Relaxed structures: GeSi3O8

One point defect at a time was put into GeSi3O8: Ge-on-Si antisite (site 2 of 2); Ge vacancy. The perfect cell has 72 atoms. Its lattice was held, and the atoms relaxed.

A neutral Ge-on-Si antisite (site 2 of 2) in GeSi3O8 (P2/m), 72-atom cell, relaxed in PBE:
{"group": "C2/m", "cell": {"a": 8.586, "b": 16.464, "c": 9.604, "beta": 116.27}, "sites": [["Ge", "2b", 0, 0.5, 0], ["Ge", "4i", 0.2491, 0.5, 0.4986], ["Ge", "8j", 0.2487, 0.3332, 0.4994], ["O", "4i", 0.0106, 0.5, 0.3348], ["O", "4i", 0.0142, 0, 0.3394], ["O", "4i", 0.2275, 0, 0.1481], ["O", "4i", 0.2352, 0.5, 0.1538], ["O", "8j", 0.01, 0.3327, 0.3382], ["O", "8j", 0.0119, 0.1667, 0.3376], ["O", "8j", 0.0479, 0.0833, 0.9049], ["O", "8j", 0.0491, 0.2493, 0.9054], ["O", "8j", 0.0504, 0.4119, 0.9027], ["O", "8j", 0.1979, 0.4168, 0.6021], ["O", "8j", 0.1993, 0.0836, 0.6032], ["O", "8j", 0.1995, 0.2498, 0.6031], ["O", "8j", 0.226, 0.167, 0.1498], ["O", "8j", 0.2281, 0.3331, 0.1496], ["Si", "2a", 0, 0, 0], ["Si", "4g", 0, 0.1663, 0], ["Si", "4g", 0, 0.3313, 0], ["Si", "8j", 0.1253, 0.0837, 0.7552], ["Si", "8j", 0.1289, 0.2497, 0.7569], ["Si", "8j", 0.1294, 0.416, 0.7565]]}

A neutral Ge vacancy in GeSi3O8 (P2/m), 72-atom cell, spin-polarized, relaxed in PBE:
{"group": "C2/m", "cell": {"a": 8.586, "b": 16.464, "c": 9.604, "beta": 116.27}, "sites": [["Ge", "2d", 0, 0.5, 0.5], ["Ge", "4h", 0, 0.1555, 0.5], ["Ge", "4h", 0, 0.3303, 0.5], ["O", "4i", 0.023, 0, 0.8553], ["O", "4i", 0.0303, 0.5, 0.8555], ["O", "4i", 0.2375, 0.5, 0.6659], ["O", "4i", 0.2477, 0, 0.6676], ["O", "8j", 0.0234, 0.1677, 0.8538], ["O", "8j", 0.0236, 0.3337, 0.8512], ["O", "8j", 0.0495, 0.416, 0.3969], ["O", "8j", 0.0503, 0.2473, 0.3972], ["O", "8j", 0.0518, 0.0816, 0.3884], ["O", "8j", 0.1997, 0.084, 0.0949], ["O", "8j", 0.2016, 0.2506, 0.0955], ["O", "8j", 0.2019, 0.4165, 0.0945], ["O", "8j", 0.2382, 0.3323, 0.664], ["O", "8j", 0.2403, 0.1652, 0.6625], ["Si", "4i", 0.2478, 0, 0.9997], ["Si", "8j", 0.1197, 0.0834, 0.2447], ["Si", "8j", 0.1207, 0.2508, 0.245], ["Si", "8j", 0.1216, 0.4182, 0.2431], ["Si", "8j", 0.2496, 0.1668, 0.0006]]}
